Tetragonal Zr2SnSiO8 from first principles

The starting structure is that of HfSiO4 (I4_1/amd), with half of the Si replaced by Sn and Hf replaced by Zr in one ordered arrangement.

How was it computed?
PBE: plane-wave DFT (VASP), gave the structure
HSE06@PBE: hybrid DFT (GPAW), at the PBE geometry
SevenNet-0: machine-learned potential, relaxed for itself
r2SCAN: meta-GGA DFT (VASP), at the PBE geometry

Computing times, on virtual CPUs of a shared server
Method | k-points | One run
PBE (VASP) | 6×6×6 | not given
r2SCAN (VASP) | 6×6×6 | not given
HSE06@PBE (GPAW) | 3×3×3 | 2.4 min on 4 CPUs
SevenNet-0 | n/a | under 1 s on 1 CPU
One run is the wall time to compute the 12-atom cell from scratch, at fixed geometry with those k-points, plus any analysis of its bands, orbitals and charges, which differs between methods.

What does the calculation predict?
Property | Method and value
Band gap (eV) | PBE gives 3.40, HSE06@PBE gives 5.19, r2SCAN gives 3.97
Formation energy (eV/atom) | PBE gives −2.699, SevenNet-0 gives −2.681
Volume per atom (Å³) | PBE gives 12.42, SevenNet-0 gives 12.53
Mean static permittivity | PBE gives 36.6
Bulk modulus (GPa) | PBE gives 186, SevenNet-0 gives 183
Harmonic-mean electron mass (m_e) | PBE gives 0.714

In PBE the gap is direct; the valence edge is mainly O p.

What is known of its stability?
At 0 K, PBE finds no imaginary vibration at the zone centre.

Where are the atoms?
The crystal is tetragonal (I-4m2). Its primitive cell in fractional coordinates:
a, b, c = 5.788, 5.788, 5.788 Å; α, β, γ = 108.02°, 108.02°, 112.42°
O 0.9136 0.7189 0.1947
O 0.9229 0.6038 0.6809
O 0.9229 0.242 0.3191
O 0.5242 0.7189 0.8053
O 0.2811 0.0864 0.8053
O 0.3962 0.0771 0.3191
O 0.758 0.0771 0.6809
O 0.2811 0.4758 0.1947
Si 0.75 0.25 0.5
Zr 0 0 0
Zr 0.25 0.75 0.5
Sn 0.5 0.5 0

Zr has 8 O at 2.09 to 2.44 Å; Si has 4 O at 1.66 Å; Sn has 4 O at 1.93 Å.